Relaxed structures: RuCoGa2

One point defect at a time was put into RuCoGa2: Ga vacancy; Ru-on-Ga antisite. The perfect cell has 32 atoms. Its lattice was held, and the atoms relaxed.

A neutral Ga vacancy in RuCoGa2 (Fm-3m), 32-atom cell, relaxed in r2SCAN:
{"group": "F-43m", "cell": {"a": 11.717}, "sites": [["Co", "16e", 0.1243, 0.1243, 0.6243], ["Co", "16e", 0.1265, 0.1265, 0.1265], ["Ga", "4b", 0, 0, 0.5], ["Ga", "4c", 0.25, 0.25, 0.25], ["Ga", "4d", 0.25, 0.25, 0.75], ["Ga", "24f", 0, 0, 0.2446], ["Ga", "24g", 0, 0.25, 0.75], ["Ru", "16e", 0.1242, 0.1242, 0.3758], ["Ru", "16e", 0.1246, 0.1246, 0.8754]]}

A neutral Ga vacancy in RuCoGa2 (Fm-3m), 32-atom cell, relaxed in PBEsol:
{"group": "F-43m", "cell": {"a": 11.688}, "sites": [["Co", "16e", 0.1243, 0.1243, 0.6243], ["Co", "16e", 0.1265, 0.1265, 0.1265], ["Ga", "4b", 0, 0, 0.5], ["Ga", "4c", 0.25, 0.25, 0.25], ["Ga", "4d", 0.25, 0.25, 0.75], ["Ga", "24f", 0, 0, 0.2449], ["Ga", "24g", 0.0003, 0.25, 0.75], ["Ru", "16e", 0.1242, 0.1242, 0.3758], ["Ru", "16e", 0.1243, 0.1243, 0.8757]]}

A neutral Ga vacancy in RuCoGa2 (Fm-3m), 32-atom cell, relaxed in r2SCAN+rVV10:
{"group": "F-43m", "cell": {"a": 11.682}, "sites": [["Co", "16e", 0.1243, 0.1243, 0.6243], ["Co", "16e", 0.1264, 0.1264, 0.1264], ["Ga", "4b", 0, 0, 0.5], ["Ga", "4c", 0.25, 0.25, 0.25], ["Ga", "4d", 0.25, 0.25, 0.75], ["Ga", "24f", 0, 0, 0.2449], ["Ga", "24g", 0.0001, 0.25, 0.75], ["Ru", "16e", 0.1242, 0.1242, 0.3758], ["Ru", "16e", 0.1243, 0.1243, 0.8757]]}

A neutral Ru-on-Ga antisite in RuCoGa2 (Fm-3m), 32-atom cell, spin-polarized, relaxed in r2SCAN (doubtful):
{"group": "F-43m", "cell": {"a": 11.717}, "sites": [["Co", "16e", 0.1257, 0.1257, 0.6257], ["Co", "16e", 0.1259, 0.1259, 0.1259], ["Ga", "4b", 0, 0, 0.5], ["Ga", "4c", 0.25, 0.25, 0.25], ["Ga", "4d", 0.25, 0.25, 0.75], ["Ga", "24f", 0, 0, 0.249], ["Ga", "24g", 0.0003, 0.25, 0.25], ["Ru", "4a", 0, 0, 0], ["Ru", "16e", 0.1246, 0.1246, 0.3754], ["Ru", "16e", 0.126, 0.126, 0.874]]}

A neutral Ru-on-Ga antisite in RuCoGa2 (Fm-3m), 32-atom cell, spin-polarized, relaxed in PBEsol:
{"group": "F-43m", "cell": {"a": 11.688}, "sites": [["Co", "16e", 0.1256, 0.1256, 0.1256], ["Co", "16e", 0.126, 0.126, 0.626], ["Ga", "4b", 0, 0, 0.5], ["Ga", "4c", 0.25, 0.25, 0.25], ["Ga", "4d", 0.25, 0.25, 0.75], ["Ga", "24f", 0, 0, 0.2488], ["Ga", "24g", 0.0004, 0.25, 0.25], ["Ru", "4a", 0, 0, 0], ["Ru", "16e", 0.1249, 0.1249, 0.3751], ["Ru", "16e", 0.1255, 0.1255, 0.8745]]}

A neutral Ru-on-Ga antisite in RuCoGa2 (Fm-3m), 32-atom cell, spin-polarized, relaxed in r2SCAN+rVV10 (doubtful):
{"group": "F-43m", "cell": {"a": 11.682}, "sites": [["Co", "16e", 0.1257, 0.1257, 0.6257], ["Co", "16e", 0.1258, 0.1258, 0.1258], ["Ga", "4b", 0, 0, 0.5], ["Ga", "4c", 0.25, 0.25, 0.25], ["Ga", "4d", 0.25, 0.25, 0.75], ["Ga", "24f", 0, 0, 0.2491], ["Ga", "24g", 0.0003, 0.25, 0.25], ["Ru", "4a", 0, 0, 0], ["Ru", "16e", 0.1247, 0.1247, 0.3753], ["Ru", "16e", 0.126, 0.126, 0.874]]}
